Relaxed structures: VNiGe

Films of VNiGe with (001) faces were cut to different thicknesses. Each has the bulk's composition, and bare surfaces. Indices refer to the conventional cell of the ordered crystal (P21/m). The in-plane lattice was held at the bulk's, and all atoms relaxed.

The (001) surface of VNiGe (P21/m), 6.7 Å film, relaxed in r2SCAN:
6
Lattice="2.7618 0 0 0 4.0447 0 0 0 18.3612" pbc="T T F"
Ge 1.047 1.011 6.673
V 2.427 3.034 7.398
Ni 2.427 1.011 8.874
Ni 1.047 3.034 9.487
V 1.047 1.011 10.963
Ge 2.427 3.034 11.688

The (001) surface of VNiGe (P21/m), 6.7 Å film, relaxed in PBEsol:
6
Lattice="2.7413 0 0 0 4.0362 0 0 0 18.3612" pbc="T T F"
Ge 1.039 1.009 6.683
V 2.409 3.027 7.405
Ni 2.409 1.009 8.883
Ni 1.039 3.027 9.479
V 1.039 1.009 10.956
Ge 2.409 3.027 11.678

The (001) surface of VNiGe (P21/m), 20.1 Å film, relaxed in r2SCAN:
18
Lattice="2.7618 0 0 0 4.0447 0 0 0 31.79" pbc="T T F"
Ge 1.026 1.011 6.882
V 2.407 3.034 7.103
Ni 1.028 3.034 9.01
Ni 2.415 1.011 9.126
Ge 2.379 3.034 10.883
V 1.077 1.011 11.816
V 0.379 3.034 13.22
Ge 1.795 1.011 14.247
Ni 1.753 3.034 15.477
Ni 0.384 1.011 16.313
Ge 0.342 3.034 17.543
V 1.758 1.011 18.57
V 1.06 3.034 19.974
Ge 2.519 1.011 20.907
Ni 2.483 3.034 22.664
Ni 1.108 1.011 22.78
V 2.491 1.011 24.687
Ge 1.11 3.034 24.908

The (001) surface of VNiGe (P21/m), 20.1 Å film, relaxed in PBEsol:
18
Lattice="2.7413 0 0 0 4.0362 0 0 0 31.79" pbc="T T F"
Ge 1.049 1.009 6.872
V 2.42 3.027 7.136
Ni 1.05 3.027 9.043
Ni 2.428 1.009 9.137
Ge 2.392 3.027 10.91
V 1.091 1.009 11.819
V 0.378 3.027 13.238
Ge 1.779 1.009 14.244
Ni 1.74 3.027 15.478
Ni 0.38 1.009 16.312
Ge 0.342 3.027 17.546
V 1.742 1.009 18.552
V 1.03 3.027 19.971
Ge 2.47 1.009 20.88
Ni 1.071 1.009 22.747
Ni 2.434 3.027 22.653
V 2.442 1.009 24.654
Ge 1.072 3.027 24.918
